Computed properties of Ag2GeO3 (Cmc21)

Ag2GeO3 was derived from Na2GeO3 (Cmc21) by replacing Na by Ag.

The geometry is from PBEsol (VASP, 520 eV cutoff) under symmetry constraints. Values from the machine-learned potential SevenNet-l3i5 follow a separate relaxation.

Computing times, on virtual CPUs of a shared server
Method | k-points | One run
PBEsol (VASP) | 5×5×6 | 5.5 min on 1 CPU
revTPSS (VASP) | 5×5×6 | 4.5 min on 4 CPUs
SevenNet-l3i5 | n/a | under 1 s on 1 CPU
One run is the wall time to compute the 12-atom cell from scratch, at fixed geometry with those k-points, plus any analysis of its bands, orbitals and charges, which differs between methods.

The density of states is a broadened average over interpolated bands, and can be 20% or more from the value at the Fermi level itself. The orbitals' densities at the program's own Fermi level add up to more than the PBEsol density of states. Two such values in three are over 10% too low, and some by half.

data_Ag2GeO3
_symmetry_space_group_name_H-M 'Cmc21'
_symmetry_Int_Tables_number 36
_cell_length_a 9.658
_cell_length_b 6.727
_cell_length_c 5.162
_cell_angle_alpha 90
_cell_angle_beta 90
_cell_angle_gamma 90
loop_
_atom_site_label
_atom_site_fract_x
_atom_site_fract_y
_atom_site_fract_z
O1 0 0.1032 0.3728
O2 0.3463 0.2424 0.4401
Ag1 0.3519 0.08 0.0526
Ge1 0 0.1373 0.0264

Property | PBEsol | SevenNet-l3i5
Formation energy (eV/atom) | −0.862 | −0.839
Volume per atom (Å³) | 13.97 | 15.12
Bulk modulus (GPa) | n/a | 56
Density of states within 0.4 eV of E_F (states/eV per atom) | 0.07 | n/a

It has no band gap in PBEsol, and the states at the Fermi level are mainly Ag d and O p.

At 0 K, SevenNet-l3i5 finds no imaginary vibration in a supercell of 24 atoms.